Relaxed structures: NbWSe2Te2

In NbWSe2Te2, one Se atom in 8 (next to 3 Nb) was replaced by P, Cl or As. All runs used one cell of 24 atoms, in which the atoms and the lattice relaxed.

P substituting for Se (next to 3 Nb) in NbWSe2Te2 (P3m1), 1 in 8, relaxed in PBE+D3(BJ) (VASP):
{"group": "P3m1", "cell": {"a": 6.901, "c": 13.183}, "sites": [["Nb", "1c", "2/3", "1/3", 0.7668], ["Nb", "3d", 0.1708, 0.3415, 0.77], ["P", "1a", 0, 0, 0.8693], ["Se", "1c", "2/3", "1/3", 0.1131], ["Se", "3d", 0.1666, 0.3331, 0.1124], ["Se", "3d", 0.5029, 0.0058, 0.8939], ["Te", "1a", 0, 0, 0.6238], ["Te", "1c", "2/3", "1/3", 0.3755], ["Te", "3d", 0.0009, 0.5004, 0.6191], ["Te", "3d", 0.1665, 0.333, 0.376], ["W", "1a", 0, 0, 0.2343], ["W", "3d", 0.0006, 0.5003, 0.2344]]}

Cl substituting for Se (next to 3 Nb) in NbWSe2Te2 (P3m1), 1 in 8, relaxed in PBE+D3(BJ) (VASP):
{"group": "P3m1", "cell": {"a": 6.886, "c": 13.217}, "sites": [["Cl", "1a", 0, 0, 0.8797], ["Nb", "1c", "2/3", "1/3", 0.7646], ["Nb", "3d", 0.1763, 0.3526, 0.7661], ["Se", "1c", "2/3", "1/3", 0.1142], ["Se", "3d", 0.1669, 0.3338, 0.1136], ["Se", "3d", 0.502, 0.0041, 0.892], ["Te", "1a", 0, 0, 0.6263], ["Te", "1c", "2/3", "1/3", 0.3761], ["Te", "3d", 0.0016, 0.5008, 0.6175], ["Te", "3d", 0.1663, 0.3327, 0.3768], ["W", "1a", 0, 0, 0.235], ["W", "3d", 0.0008, 0.5004, 0.2354]]}

As substituting for Se (next to 3 Nb) in NbWSe2Te2 (P3m1), 1 in 8, relaxed in PBE+D3(BJ) (VASP):
{"group": "P3m1", "cell": {"a": 6.893, "c": 13.217}, "sites": [["As", "1a", 0, 0, 0.8912], ["Nb", "1c", "2/3", "1/3", 0.7672], ["Nb", "3d", 0.1641, 0.3282, 0.7682], ["Se", "1c", "2/3", "1/3", 0.1124], ["Se", "3d", 0.1662, 0.3323, 0.1124], ["Se", "3d", 0.5004, 0.0008, 0.8908], ["Te", "1a", 0, 0, 0.6188], ["Te", "1c", "2/3", "1/3", 0.3753], ["Te", "3d", 0.0007, 0.5004, 0.6196], ["Te", "3d", 0.1669, 0.3337, 0.3753], ["W", "1a", 0, 0, 0.2345], ["W", "3d", 0.5001, 0.0001, 0.2339]]}
